Crystal record: Mg4Zr4Pd3AuIn4 (P-43m)

Mg4Zr4Pd3AuIn4 was modelled from MgZrPdZn (F-43m) by replacing Zn by In, then replacing 25% of the Pd by Au in an ordered pattern.

How was it computed?
r2SCAN: meta-GGA DFT (VASP), gave the structure
PBEsol: plane-wave DFT (VASP), relaxed for itself
PET-OMat-S: machine-learned potential, relaxed for itself

Computing times, on virtual CPUs of a shared AMD EPYC server
Method | k-points | One run
r2SCAN (VASP) | 5×5×5 | 3 min on 2 CPUs
PBEsol (VASP) | 5×5×5 | 3.5 min on 1 CPU
PET-OMat-S | n/a | under 1 s on 1 CPU
One run is the wall time to compute the 16-atom cell from scratch, at fixed geometry with those k-points, plus any analysis of its bands, orbitals and charges, which differs between methods.

Optical values are for the mean permittivity over polarisations, from direct transitions, broadened by 0.1 eV or more, and lack excitons, local fields and phonons. They have a k-mesh of their own (8×8×8), which can leave them a few per cent off. Free electrons have Gaussian fillings of 0.2 eV here, and an assumed damping of 0.1 eV. In tests on known metals, the reflectance of orange or red light was typically 5 points off, but up to 30 in coloured ones such as copper and gold.

Where are the atoms?
The crystal is cubic (P-43m). Its primitive cell in POSCAR format:
Mg4Zr4Pd3AuIn4
1.0
0 6.7874 0
6.7874 0 0
0 0 -6.7874
Mg In Zr Au Pd
4 4 4 1 3
Direct
0.002 0.002 0.998
0.002 0.498 0.502
0.498 0.002 0.502
0.498 0.498 0.998
0.25 0.25 0.75
0.25 0.75 0.25
0.75 0.25 0.25
0.75 0.75 0.75
0.4984 0.4984 0.5016
0.4984 0.0016 0.9984
0.0016 0.4984 0.9984
0.0016 0.0016 0.5016
0.75 0.75 0.25
0.75 0.25 0.75
0.25 0.75 0.75
0.25 0.25 0.25

What is known of its stability?
At 0 K, PET-OMat-S finds a vibration that is very soft or unstable. Its r2SCAN energy of mixing from MgZrPdIn and MgZrAuIn in the F-43m structure is −4 meV/atom.

What does the calculation predict?
Formation energy (eV/atom): r2SCAN gives −0.455, PBEsol gives −0.428, PET-OMat-S gives −0.410
Volume per atom (Å³): r2SCAN gives 19.54, PBEsol gives 19.11, PET-OMat-S gives 19.89
Reflectance at 589 nm (%): r2SCAN gives 44.1, PBEsol gives 46.8
Refractive index at 589 nm: r2SCAN gives 2.57, PBEsol gives 2.87

It has no band gap in r2SCAN, and the states at the Fermi level are mainly Zr d and Pd d.